Relaxed structures: Cu2ZnSnSe4

In Cu2ZnSnSe4, one Cu atom in 10 (site 1 of 2) was replaced by Ca, Pt or Au. All runs used one cell of 40 atoms, in which the atoms and the lattice relaxed.

Ca substituting for Cu (site 1 of 2) in Cu2ZnSnSe4 (I-4), 1 in 10, relaxed in r2SCAN:
{"group": "I-4", "cell": {"a": 12.9, "c": 11.487}, "sites": [["Ca", "2a", 0, 0, 0], ["Cu", "2c", 0, 0.5, 0.25], ["Cu", "8g", 0.0991, 0.2047, 0.7422], ["Cu", "8g", 0.1028, 0.7008, 0.5018], ["Se", "8g", 0.0399, 0.3609, 0.3841], ["Se", "8g", 0.0425, 0.8453, 0.6182], ["Se", "8g", 0.057, 0.3413, 0.8779], ["Se", "8g", 0.063, 0.8338, 0.1384], ["Se", "8g", 0.242, 0.2477, 0.6156], ["Sn", "2d", 0, 0.5, 0.75], ["Sn", "8g", 0.1051, 0.2058, 0.2579], ["Zn", "2b", 0, 0, 0.5], ["Zn", "8g", 0.0972, 0.6924, 0.9973]]}

Ca substituting for Cu (site 1 of 2) in Cu2ZnSnSe4 (I-4), 1 in 10, relaxed in PBEsol:
{"group": "I-4", "cell": {"a": 12.805, "c": 11.413}, "sites": [["Ca", "2a", 0, 0, 0], ["Cu", "2c", 0, 0.5, 0.25], ["Cu", "8g", 0.099, 0.2046, 0.7425], ["Cu", "8g", 0.1028, 0.7008, 0.5015], ["Se", "8g", 0.0387, 0.3623, 0.3848], ["Se", "8g", 0.0412, 0.844, 0.6172], ["Se", "8g", 0.0584, 0.34, 0.8786], ["Se", "8g", 0.0643, 0.8339, 0.1387], ["Se", "8g", 0.2406, 0.2466, 0.6148], ["Sn", "2d", 0, 0.5, 0.75], ["Sn", "8g", 0.1055, 0.2059, 0.2583], ["Zn", "2b", 0, 0, 0.5], ["Zn", "8g", 0.0971, 0.6925, 0.9971]]}

Pt substituting for Cu (site 1 of 2) in Cu2ZnSnSe4 (I-4), 1 in 10, relaxed in r2SCAN:
{"group": "I-4", "cell": {"a": 12.767, "c": 11.419}, "sites": [["Cu", "2c", 0, 0.5, 0.25], ["Cu", "8g", 0.1005, 0.6995, 0.5012], ["Cu", "8g", 0.1009, 0.2007, 0.7468], ["Pt", "2a", 0, 0, 0], ["Se", "8g", 0.0436, 0.8454, 0.62], ["Se", "8g", 0.0443, 0.359, 0.3825], ["Se", "8g", 0.0553, 0.3421, 0.8783], ["Se", "8g", 0.0605, 0.8528, 0.1227], ["Se", "8g", 0.2448, 0.2456, 0.6194], ["Sn", "2d", 0, 0.5, 0.75], ["Sn", "8g", 0.098, 0.2018, 0.2515], ["Zn", "2b", 0, 0, 0.5], ["Zn", "8g", 0.0994, 0.6997, 0.9988]]}

Pt substituting for Cu (site 1 of 2) in Cu2ZnSnSe4 (I-4), 1 in 10, relaxed in PBEsol:
{"group": "I-4", "cell": {"a": 12.672, "c": 11.362}, "sites": [["Cu", "2c", 0, 0.5, 0.25], ["Cu", "8g", 0.1006, 0.6994, 0.5012], ["Cu", "8g", 0.1009, 0.2014, 0.746], ["Pt", "2a", 0, 0, 0], ["Se", "8g", 0.0422, 0.8441, 0.6191], ["Se", "8g", 0.043, 0.3608, 0.3835], ["Se", "8g", 0.0566, 0.3404, 0.879], ["Se", "8g", 0.0621, 0.8543, 0.1228], ["Se", "8g", 0.2439, 0.2447, 0.6184], ["Sn", "2d", 0, 0.5, 0.75], ["Sn", "8g", 0.0978, 0.202, 0.252], ["Zn", "2b", 0, 0, 0.5], ["Zn", "8g", 0.099, 0.7, 0.999]]}

Au substituting for Cu (site 1 of 2) in Cu2ZnSnSe4 (I-4), 1 in 10, relaxed in r2SCAN:
{"group": "I-4", "cell": {"a": 12.791, "c": 11.431}, "sites": [["Au", "2a", 0, 0, 0], ["Cu", "2c", 0, 0.5, 0.25], ["Cu", "8g", 0.1006, 0.2039, 0.7444], ["Cu", "8g", 0.1009, 0.7002, 0.5007], ["Se", "8g", 0.0434, 0.3577, 0.3813], ["Se", "8g", 0.0436, 0.8453, 0.6195], ["Se", "8g", 0.0556, 0.3429, 0.8785], ["Se", "8g", 0.0617, 0.8461, 0.1296], ["Se", "8g", 0.2449, 0.2474, 0.6175], ["Sn", "2d", 0, 0.5, 0.75], ["Sn", "8g", 0.1002, 0.2014, 0.2521], ["Zn", "2b", 0, 0, 0.5], ["Zn", "8g", 0.0981, 0.6977, 0.9999]]}

Au substituting for Cu (site 1 of 2) in Cu2ZnSnSe4 (I-4), 1 in 10, relaxed in PBEsol:
{"group": "I-4", "cell": {"a": 12.703, "c": 11.36}, "sites": [["Au", "2a", 0, 0, 0], ["Cu", "2c", 0, 0.5, 0.25], ["Cu", "8g", 0.1008, 0.2041, 0.7445], ["Cu", "8g", 0.1009, 0.7002, 0.5007], ["Se", "8g", 0.042, 0.844, 0.6187], ["Se", "8g", 0.0421, 0.3591, 0.3819], ["Se", "8g", 0.057, 0.3415, 0.8793], ["Se", "8g", 0.0632, 0.8475, 0.1287], ["Se", "8g", 0.2436, 0.2462, 0.6166], ["Sn", "2d", 0, 0.5, 0.75], ["Sn", "8g", 0.1002, 0.2013, 0.2521], ["Zn", "2b", 0, 0, 0.5], ["Zn", "8g", 0.0981, 0.6976, 0.9999]]}

Au substituting for Cu (site 1 of 2) in Cu2ZnSnSe4 (I-4), 1 in 10, relaxed in r2SCAN+D3(BJ)-ATM:
{"group": "I-4", "cell": {"a": 12.735, "c": 11.382}, "sites": [["Au", "2a", 0, 0, 0], ["Cu", "2c", 0, 0.5, 0.25], ["Cu", "8g", 0.1006, 0.2041, 0.7442], ["Cu", "8g", 0.1009, 0.7002, 0.5006], ["Se", "8g", 0.0433, 0.3579, 0.3814], ["Se", "8g", 0.0434, 0.8453, 0.6194], ["Se", "8g", 0.0558, 0.3428, 0.8786], ["Se", "8g", 0.062, 0.8461, 0.1297], ["Se", "8g", 0.2449, 0.2474, 0.6173], ["Sn", "2d", 0, 0.5, 0.75], ["Sn", "8g", 0.1002, 0.2014, 0.2521], ["Zn", "2b", 0, 0, 0.5], ["Zn", "8g", 0.098, 0.6977, 0.9999]]}
